Relaxed structures: Al5Ga3Te4Se4

Biaxial strain was applied to a sheet of Al5Ga3Te4Se4 in its plane. Positive strain is tensile. Only the atoms relaxed in the strained cells.

A sheet of Al5Ga3Te4Se4, -1.6% biaxial strain in its plane, relaxed in PBEsol (GPAW):
16
Lattice="7.6702 0 0 -3.8351 6.645 0 0 0 17.9957" pbc="T T F"
Se 0 2.217 6.486
Se 3.835 2.228 6.512
Se -1.927 5.53 6.479
Se 1.927 5.53 6.479
Al 1.921 1.091 7.565
Al 5.749 1.091 7.565
Al 0 4.448 7.597
Ga 3.835 4.448 7.735
Ga 1.899 1.113 10.061
Ga 5.772 1.113 10.061
Al 0 4.415 10.155
Al 3.835 4.434 10.235
Te 0 2.195 11.515
Te 3.835 2.175 11.487
Te -1.901 5.566 11.531
Te 1.901 5.566 11.531

A sheet of Al5Ga3Te4Se4, -0.8% biaxial strain in its plane, relaxed in PBEsol (GPAW):
16
Lattice="7.7326 0 0 -3.8663 6.699 0 0 0 17.9957" pbc="T T F"
Se 0 2.234 6.501
Se 3.866 2.245 6.526
Se -1.942 5.575 6.495
Se 1.942 5.575 6.495
Al 1.938 1.1 7.563
Al 5.795 1.1 7.563
Al 0 4.485 7.598
Ga 3.866 4.483 7.738
Ga 1.915 1.124 10.059
Ga 5.818 1.124 10.059
Al 0 4.45 10.156
Al 3.866 4.468 10.24
Te 0 2.212 11.499
Te 3.866 2.191 11.474
Te -1.916 5.613 11.515
Te 1.916 5.613 11.515

A sheet of Al5Ga3Te4Se4, +0.8% biaxial strain in its plane, relaxed in PBEsol (GPAW):
16
Lattice="7.8573 0 0 -3.9287 6.807 0 0 0 17.9957" pbc="T T F"
Se 0 2.269 6.533
Se -1.97 5.667 6.527
Se 1.97 5.667 6.527
Se 3.929 2.278 6.555
Al 1.97 1.117 7.558
Al 5.887 1.117 7.558
Al 0 4.558 7.601
Ga 3.929 4.555 7.743
Ga 1.946 1.145 10.055
Ga 5.912 1.145 10.055
Al 0 4.519 10.157
Al 3.929 4.538 10.248
Te 3.929 2.225 11.445
Te 0 2.246 11.47
Te -1.947 5.705 11.482
Te 1.947 5.705 11.482

A sheet of Al5Ga3Te4Se4, +1.6% biaxial strain in its plane, relaxed in PBEsol (GPAW):
16
Lattice="7.9197 0 0 -3.9598 6.8611 0 0 0 17.9957" pbc="T T F"
Se 0 2.286 6.549
Se -1.985 5.714 6.543
Se 1.985 5.714 6.543
Se 3.96 2.293 6.57
Al 1.987 1.126 7.556
Al 5.933 1.126 7.556
Al 0 4.594 7.602
Ga 3.96 4.591 7.745
Ga 1.961 1.155 10.053
Ga 5.959 1.155 10.053
Al 0 4.554 10.157
Al 3.96 4.572 10.252
Te 3.96 2.243 11.43
Te 0 2.264 11.455
Te -1.962 5.751 11.465
Te 1.962 5.751 11.465
